Relaxed structures: CrTiHfN3

In CrTiHfN3, one Ti atom in 6 (site 1 of 2) was replaced by Mn or Fe. All runs used one cell of 36 atoms, in which the atoms and the lattice relaxed.

CrTiHfN3 (Cm), spin-polarized, relaxed in PBEsol:
{"group": "Cm", "cell": {"a": 10.042, "b": 3.048, "c": 8.548, "beta": 116.6}, "sites": [["Cr", "2a", 0.1746, 0.5, 0.8455], ["Cr", "2a", 0.3283, 0, 0.659], ["Hf", "2a", 0.0086, 0, 0.5181], ["Hf", "2a", 0.3282, 0, 0.1568], ["N", "2a", 0.0002, 0, 0.7572], ["N", "2a", 0.0041, 0, 0.25], ["N", "2a", 0.1538, 0.5, 0.0776], ["N", "2a", 0.1825, 0.5, 0.5978], ["N", "2a", 0.3234, 0, 0.8987], ["N", "2a", 0.3334, 0, 0.4182], ["Ti", "2a", 0.1704, 0.5, 0.3399], ["Ti", "2a", 0.4924, 0.5, 0.9812]]}

CrTiHfN3 (Cm), spin-polarized, relaxed in r2SCAN (doubtful):
{"group": "Cm", "cell": {"a": 10.108, "b": 3.076, "c": 8.632, "beta": 115.45}, "sites": [["Cr", "2a", 0.1684, 0.5, 0.8355], ["Cr", "2a", 0.3338, 0, 0.6713], ["Hf", "2a", 0.0041, 0, 0.5104], ["Hf", "2a", 0.331, 0, 0.1596], ["N", "2a", 0.0007, 0, 0.7557], ["N", "2a", 0.0026, 0, 0.2487], ["N", "2a", 0.1592, 0.5, 0.074], ["N", "2a", 0.1781, 0.5, 0.5941], ["N", "2a", 0.3262, 0, 0.9047], ["N", "2a", 0.3315, 0, 0.4214], ["Ti", "2a", 0.0002, 0, 0.9946], ["Ti", "2a", 0.1643, 0.5, 0.33]]}

Mn substituting for Ti (site 1 of 2) in CrTiHfN3 (Cm), 1 in 6, spin-polarized, relaxed in PBEsol:
36
Lattice="-5.0177 -4.5787 0.0368 -5.0177 4.5787 0.0368 3.7065 0 -7.6566" pbc="T T T"
N -0.025 -3.021 -7.029
N -0.043 0 -7.044
N -0.025 3.021 -7.029
Hf 1.438 -1.507 -6.456
Hf 1.438 1.507 -6.456
Hf -3.632 0 -6.429
N -2.196 -1.521 -5.722
N -2.196 1.521 -5.722
N -7.208 0 -5.644
Ti -0.851 0 -5.053
Ti -5.876 -1.517 -5.017
Ti -5.876 1.517 -5.017
N 0.48 -1.522 -4.444
N -4.531 0 -4.412
N 0.48 1.522 -4.444
Hf -3.148 -1.53 -3.672
Hf -3.148 1.53 -3.672
Hf -8.192 0 -3.588
N -1.705 0 -3.069
N -6.724 -1.525 -3.031
N -6.724 1.525 -3.031
Cr -0.453 -1.519 -2.569
Cr -5.48 0 -2.56
Cr -0.453 1.519 -2.569
N -4.116 -1.527 -1.83
N 0.835 0 -1.798
N -4.116 1.527 -1.83
Cr -7.74 -1.523 -1.158
Cr -2.712 0 -1.169
Cr -7.74 1.523 -1.158
N -1.394 -1.526 -0.762
N -1.394 1.526 -0.762
N -6.412 0 -0.727
Ti -5.019 -1.554 -0.099
Ti -5.019 1.554 -0.099
Mn -10.002 0 0.059

Mn substituting for Ti (site 1 of 2) in CrTiHfN3 (Cm), 1 in 6, spin-polarized, relaxed in r2SCAN (doubtful):
36
Lattice="-5.0631 -4.6262 0.0063 -5.0631 4.6262 0.0063 3.6924 0 -7.8041" pbc="T T T"
N -0.001 -3.039 -7.185
N -0.014 0 -7.217
N -0.001 3.039 -7.185
Hf 1.434 -1.528 -6.572
Hf -3.681 0 -6.565
Hf 1.434 1.528 -6.572
N -2.267 -1.537 -5.86
N -2.267 1.537 -5.86
N -7.32 0 -5.805
Ti -0.904 -3.068 -5.214
Ti -0.924 0 -5.24
Ti -0.904 3.068 -5.214
N 0.442 -1.538 -4.526
N -4.619 0 -4.512
N 0.442 1.538 -4.526
Hf -3.217 -1.541 -3.812
Hf -8.302 0 -3.783
Hf -3.217 1.541 -3.812
N -6.841 -1.535 -3.16
N -1.761 0 -3.174
N -6.841 1.535 -3.16
Cr -0.482 -1.547 -2.564
Cr -5.55 0 -2.573
Cr -0.482 1.547 -2.564
N -4.162 -1.539 -1.91
N 0.873 0 -1.931
N -4.162 1.539 -1.91
Cr -7.829 -1.539 -1.262
Cr -2.756 0 -1.277
Cr -7.829 1.539 -1.262
N -1.438 -1.569 -0.759
N -1.438 1.569 -0.759
N -6.477 0 -0.739
Ti -5.023 -1.54 -0.042
Mn -10.111 0 -0.003
Ti -5.023 1.54 -0.042

Fe substituting for Ti (site 1 of 2) in CrTiHfN3 (Cm), 1 in 6, spin-polarized, relaxed in PBEsol:
36
Lattice="-5.0129 -4.5838 0.0372 -5.0129 4.5838 0.0372 3.7033 0 -7.6753" pbc="T T T"
Fe -6.273 0 -7.563
N -0.036 0 -7.065
N -0.007 -2.996 -7.035
N -0.007 2.996 -7.035
Hf 1.456 -1.5 -6.476
Hf 1.456 1.5 -6.476
Hf -3.636 0 -6.447
N -2.193 -1.52 -5.738
N -2.193 1.52 -5.738
N -7.21 0 -5.625
Ti -5.874 -1.501 -5.051
Ti -0.849 0 -5.062
Ti -5.874 1.501 -5.051
N 0.476 -1.524 -4.454
N 0.476 1.524 -4.454
N -4.527 0 -4.426
Hf -3.148 -1.532 -3.681
Hf -3.148 1.532 -3.681
Hf -8.176 0 -3.597
N -1.704 0 -3.075
N -6.716 -1.53 -3.042
N -6.716 1.53 -3.042
Cr -0.46 -1.518 -2.565
Cr -5.477 0 -2.559
Cr -0.46 1.518 -2.565
N -4.112 -1.527 -1.835
N 0.851 0 -1.84
N -4.112 1.527 -1.835
Cr -7.751 -1.509 -1.153
Cr -2.704 0 -1.176
Cr -7.751 1.509 -1.153
N -1.414 -1.555 -0.775
N -1.414 1.555 -0.775
N -6.412 0 -0.728
Ti -5.008 -1.543 -0.103
Ti -5.008 1.543 -0.103

Fe substituting for Ti (site 1 of 2) in CrTiHfN3 (Cm), 1 in 6, spin-polarized, relaxed in r2SCAN:
36
Lattice="-5.0552 -4.623 0.0065 -5.0552 4.623 0.0065 3.6868 0 -7.7885" pbc="T T T"
Fe -6.373 0 -7.731
N 0.002 -3.028 -7.17
N -0.022 0 -7.206
N 0.002 3.028 -7.17
Hf 1.442 -1.521 -6.569
Hf -3.679 0 -6.559
Hf 1.442 1.521 -6.569
N -2.261 -1.536 -5.854
N -2.261 1.536 -5.854
N -7.319 0 -5.776
Ti -0.907 -3.083 -5.229
Ti -0.919 0 -5.221
Ti -0.907 3.083 -5.229
N 0.439 -1.539 -4.52
N -4.615 0 -4.509
N 0.439 1.539 -4.52
Hf -3.217 -1.542 -3.808
Hf -8.293 0 -3.764
Hf -3.217 1.542 -3.808
N -6.825 -1.537 -3.158
N -1.759 0 -3.165
N -6.825 1.537 -3.158
Cr -5.542 0 -2.563
Cr -0.482 -1.54 -2.549
Cr -0.482 1.54 -2.549
N -4.157 -1.541 -1.906
N 0.878 0 -1.907
N -4.157 1.541 -1.906
Cr -7.827 -1.534 -1.256
Cr -2.743 0 -1.273
Cr -7.827 1.534 -1.256
N -1.439 -1.574 -0.764
N -1.439 1.574 -0.764
N -6.473 0 -0.741
Ti -5.017 -1.554 -0.048
Ti -5.017 1.554 -0.048
